Computed properties of Na2LiAgAu2C6 (C2)

Na2LiAgAu2C6 was derived from LiAgC2 (P-6m2) by replacing 66.7% of the Li by Na in an ordered pattern, then replacing 66.7% of the Ag by Au in an ordered pattern.

We optimised the atoms and lattice with plane-wave r2SCAN, keeping the symmetry. For comparison we relaxed it with the hybrid HSE06 and PBEsol.

Computing times, on virtual CPUs of a shared AMD EPYC server
Method | k-points | One run
r2SCAN | 4×4×4 | 80 s on 1 CPU
PBEsol | 4×4×4 | 49 s on 1 CPU
r2SCAN+D4 | 4×4×4 | 2.1 min on 1 CPU
HSE06 | 3×3×3 | 2.1 min on 1 CPU
One run is the wall time to compute the 12-atom cell from scratch, at fixed geometry with those k-points, plus any analysis of its bands, orbitals and charges, which differs between methods. Semilocal runs correct the energies, forces and stresses of HSE06 for a coarse k-mesh, and a single run's time leaves them out.

The formation energy's elemental references include diamond-cubic C. The HSE06 k-mesh is coarse, which can put its gap about 0.05 eV off.

Property | Method and value
Band gap (eV) | r2SCAN gives 2.14, HSE06 gives 3.04, PBEsol gives 1.81
Formation energy (eV/atom) | r2SCAN gives 0.215, HSE06 gives 0.275, PBEsol gives 0.387
Volume per atom (Å³) | r2SCAN gives 19.44, HSE06 gives 20.24, PBEsol gives 19.34
Mean static permittivity | r2SCAN gives 6.0, PBEsol gives 6.5
Bulk modulus (GPa) | HSE06 gives 37, PBEsol gives 36
Harmonic-mean hole mass (m_e) | r2SCAN gives 1.08, HSE06 gives 1.06

In r2SCAN the gap is indirect; the valence edge is mainly C p and Au d; the conduction edge is mainly C p and Au p.

At 0 K, r2SCAN finds no imaginary vibration at the zone centre. In r2SCAN it is unstable against its elements.

data_Na2LiAgAu2C6
_symmetry_space_group_name_H-M 'C2'
_symmetry_Int_Tables_number 5
_cell_length_a 11.268
_cell_length_b 7.189
_cell_length_c 6.631
_cell_angle_alpha 90
_cell_angle_beta 119.69
_cell_angle_gamma 90
loop_
_atom_site_label
_atom_site_fract_x
_atom_site_fract_y
_atom_site_fract_z
Li1 0 0.9975 0
Na1 0.1515 0.5008 0.3482
C1 0.1185 0.8559 0.3482
C2 0.1932 0.8384 0.2612
C3 0.4563 0.8043 0.0307
Ag1 0 0.8704 0.5
Au1 0.3215 0.8167 0.1396